Relaxed structures: CuSn4

Films of CuSn4 with (100) faces were cut to different thicknesses. Each has the bulk's composition, and bare surfaces. The in-plane lattice was held at the bulk's, and all atoms relaxed.

CuSn4 (P4/nbm), relaxed in PBEsol (our DFT code):
{"group": "P4/nbm", "origin": 2, "cell": {"a": 6.298, "c": 5.884}, "sites": [["Cu", "2a", 0.25, 0.25, 0], ["Sn", "8m", 0.0692, 0.5692, 0.2606]]}

CuSn4 (P4/nbm), relaxed in LDA (CP2K):
{"group": "P4/nbm", "origin": 2, "cell": {"a": 6.236, "c": 5.866}, "sites": [["Cu", "2a", 0.25, 0.25, 0], ["Sn", "8m", 0.0659, 0.5659, 0.2621]]}

The (100) surface of CuSn4 (P4/nbm), 6.3 Å film, relaxed in r2SCAN (our DFT code):
10
Lattice="6.3234 0 0 0 6.0412 0 0 0 18.4261" pbc="T T F"
Sn 4.743 1.322 7.197
Sn 1.581 4.719 7.197
Sn 1.581 1.837 8.059
Sn 4.743 4.205 8.059
Cu 0 0 9.213
Cu 3.162 0 9.213
Sn 4.743 1.837 10.367
Sn 1.581 4.205 10.367
Sn 1.581 1.322 11.229
Sn 4.743 4.719 11.229

The (100) surface of CuSn4 (P4/nbm), 6.3 Å film, relaxed in PBEsol (our DFT code):
10
Lattice="6.2982 0 0 0 5.8831 0 0 0 18.4261" pbc="T T F"
Sn 4.724 1.213 7.184
Sn 1.574 4.67 7.184
Sn 1.575 1.831 8.071
Sn 4.724 4.052 8.071
Cu 0 0 9.213
Cu 3.149 0 9.213
Sn 4.724 1.831 10.355
Sn 1.575 4.052 10.355
Sn 1.575 1.213 11.242
Sn 4.724 4.67 11.242

The (100) surface of CuSn4 (P4/nbm), 6.3 Å film, relaxed in LDA (CP2K):
10
Lattice="6.2363 0 0 0 5.8649 0 0 0 18.4261" pbc="T T F"
Sn 4.677 1.255 7.203
Sn 1.559 4.61 7.203
Sn 1.559 1.803 8.07
Sn 4.677 4.062 8.07
Cu 0 0 9.213
Cu 3.118 0 9.213
Sn 4.677 1.803 10.357
Sn 1.559 4.062 10.357
Sn 1.559 1.255 11.223
Sn 4.677 4.61 11.223

The (100) surface of CuSn4 (P4/nbm), 9.4 Å film, relaxed in r2SCAN (our DFT code):
15
Lattice="6.3234 0 0 0 6.0412 0 0 0 21.575" pbc="T T F"
Sn 4.275 0.969 6.482
Sn 2.048 5.073 6.482
Cu 0 0 7.856
Sn 2.061 1.475 8.617
Sn 4.263 4.566 8.617
Sn 5.002 1.633 9.533
Sn 1.322 4.408 9.533
Cu 3.162 0 10.787
Sn 1.322 1.633 12.042
Sn 5.002 4.408 12.042
Sn 4.263 1.475 12.958
Sn 2.061 4.566 12.958
Cu 0 0 13.719
Sn 2.048 0.969 15.093
Sn 4.275 5.073 15.093

The (100) surface of CuSn4 (P4/nbm), 9.4 Å film, relaxed in PBEsol (our DFT code):
15
Lattice="6.2982 0 0 0 5.8831 0 0 0 21.575" pbc="T T F"
Sn 4.275 0.984 6.529
Sn 2.023 4.899 6.529
Cu 0 0 7.869
Sn 2.085 1.486 8.612
Sn 4.213 4.397 8.612
Sn 5.074 1.57 9.659
Sn 1.224 4.313 9.659
Cu 3.149 0 10.787
Sn 1.224 1.57 11.916
Sn 5.074 4.313 11.916
Sn 4.213 1.486 12.963
Sn 2.085 4.397 12.963
Cu 0 0 13.706
Sn 2.023 0.984 15.046
Sn 4.275 4.899 15.046

The (100) surface of CuSn4 (P4/nbm), 9.4 Å film, relaxed in LDA (CP2K):
15
Lattice="6.2363 0 0 0 5.8649 0 0 0 21.575" pbc="T T F"
Sn 4.229 0.961 6.566
Sn 2.008 4.904 6.566
Cu 0 0 7.911
Sn 2.045 1.501 8.631
Sn 4.191 4.364 8.631
Sn 4.993 1.565 9.654
Sn 1.243 4.3 9.654
Cu 3.118 0 10.787
Sn 1.243 1.565 11.921
Sn 4.993 4.3 11.921
Sn 4.191 1.501 12.944
Sn 2.045 4.364 12.944
Cu 0 0 13.664
Sn 2.008 0.961 15.009
Sn 4.229 4.904 15.009

The (100) surface of CuSn4 (P4/nbm), 12.6 Å film, relaxed in r2SCAN (our DFT code) (doubtful: the cells may differ in a second way, such as a distortion that only some of them made, so their differences needn't come from the stated change):
20
Lattice="6.3234 0 0 0 6.0412 0 0 0 24.7238" pbc="T T F"
Sn 4.334 0.948 6.451
Sn 1.99 5.094 6.451
Cu 0 0 7.899
Sn 2.084 1.441 8.592
Sn 4.239 4.6 8.592
Sn 5.04 1.724 9.421
Sn 1.283 4.317 9.421
Cu 3.162 0 10.694
Sn 1.63 1.552 12.314
Sn 4.693 4.49 12.314
Sn 4.792 1.552 12.41
Sn 1.531 4.49 12.41
Cu 0 0 14.029
Sn 1.878 1.724 15.303
Sn 4.445 4.317 15.303
Sn 5.246 1.441 16.131
Sn 1.078 4.6 16.131
Cu 3.162 0 16.824
Sn 1.172 0.948 18.272
Sn 5.151 5.094 18.272

The (100) surface of CuSn4 (P4/nbm), 12.6 Å film, relaxed in PBEsol (our DFT code) (doubtful: this method may have relaxed the cell to another structure than the given one):
20
Lattice="6.2982 0 0 0 5.8831 0 0 0 24.7238" pbc="T T F"
Sn 4.321 1.029 6.633
Sn 1.978 4.854 6.633
Cu 0 0 7.983
Sn 2.068 1.511 8.629
Sn 4.23 4.372 8.629
Sn 5.038 1.595 9.687
Sn 1.26 4.289 9.687
Cu 3.149 0 10.839
Sn 1.15 1.518 11.894
Sn 5.148 4.365 11.894
Sn 4.299 1.518 12.83
Sn 1.999 4.365 12.83
Cu 0 0 13.885
Sn 1.889 1.595 15.037
Sn 4.409 4.289 15.037
Sn 5.217 1.511 16.095
Sn 1.081 4.372 16.095
Cu 3.149 0 16.74
Sn 1.171 1.029 18.091
Sn 5.127 4.854 18.091

The (100) surface of CuSn4 (P4/nbm), 12.6 Å film, relaxed in LDA (CP2K) (doubtful: this method may have relaxed the cell to another structure than the given one):
20
Lattice="6.2363 0 0 0 5.8649 0 0 0 24.7238" pbc="T T F"
Sn 4.275 1.018 6.682
Sn 1.961 4.847 6.682
Cu 0 0 8.039
Sn 2.038 1.512 8.669
Sn 4.198 4.353 8.669
Sn 4.969 1.601 9.687
Sn 1.267 4.264 9.687
Cu 3.118 0 10.858
Sn 1.187 1.526 11.937
Sn 5.049 4.339 11.937
Sn 4.305 1.526 12.786
Sn 1.931 4.339 12.786
Cu 0 0 13.866
Sn 1.851 1.601 15.037
Sn 4.385 4.264 15.037
Sn 5.156 1.512 16.055
Sn 1.08 4.353 16.055
Cu 3.118 0 16.685
Sn 1.157 1.018 18.041
Sn 5.079 4.847 18.041
